Eu2FeGa8 (P4/mmm)

The starting structure is that of Y2CoGa8 (P4/mmm), with Y replaced by Eu, and Co replaced by Fe.

VASP relaxed the atoms and the lattice in PBE+U, with PBE PAW potentials (Fe_pv, Ga_d, Eu), a 520 eV cutoff, Gaussian smearing of 0.1 eV, U = 6 eV on Eu f and 6×6×3 k-points along the computed cell's own vectors. The spins are collinear and spin–orbit coupling is left out, so no moment has an orbital part. An atom's moment is the part within a sphere round it, so the atoms' moments needn't add up to the cell's. In a test, such moments on V to Ni lay typically 0.2 to 0.4 μB from measured ordered moments. In a test, a search of spin orders like the one below ended with antiparallel spins for three in four known antiferromagnets, and with parallel ones for seven in eight ferromagnets.

Computing times, on virtual CPUs of a shared server
Method | k-points | Work | Runs | Total CPU time
PBE+U (VASP) | 6×6×3 | 1 cell of 11 atoms, relaxed | 10 | 52 h
A total includes any relaxation, mostly from another method's geometry, and further runs for band edges, spin states, other properties or references, whose cells and meshes can differ.

The PBE+U formation energy is against the pure elements, each relaxed by the same method, and has no fitted corrections. In a test on known compounds, such values lay typically 0.05 eV per atom from measured enthalpies, and over 0.18 in one case of ten. It doesn't show whether the crystal is stable against other compounds.

The crystal is tetragonal (P4/mmm). Its 11-atom cell in extended XYZ format, in Å:
11
Lattice="4.3686 0 0 0 4.3686 0 0 0 11.4509" pbc="T T T"
Fe 0 0 0
Ga 2.184 0 10.162
Ga 0 2.184 10.162
Ga 2.184 0 1.289
Ga 0 2.184 1.289
Ga 2.184 0 5.725
Ga 0 2.184 5.725
Ga 2.184 2.184 7.868
Ga 2.184 2.184 3.583
Eu 0 0 7.979
Eu 0 0 3.472

Spin moments in μB, in the same order of atoms:
PBE+U: −1.26 0.02 0.02 0.02 0.02 −0.01 −0.01 0.01 0.01 6.66 6.66

Net spin moment of the 11-atom cell: PBE+U gives 13.01 μB
Formation energy: PBE+U gives −0.261 eV/atom
Volume: PBE+U gives 19.87 Å³ per atom

In PBE+U the state given has antiparallel spins that don't cancel, and no gap or one of under 0.1 eV. Its spins started with sizes of 3 μB on Fe and 7 μB on Eu. The crystal was first relaxed from a start with the spin of Eu opposed to those of the 3d metals, and one other pattern of signs was then tried at that geometry. The first state is the one given. The other had parallel spins, with a net moment of 15.04 μB for this cell, and lay 9 meV per atom of Eu or Fe above it. So small a difference leaves the true order open. The relaxation kept the symmetry of the atoms and their starting spins. Any distortions of under 0.02 Å were then averaged out.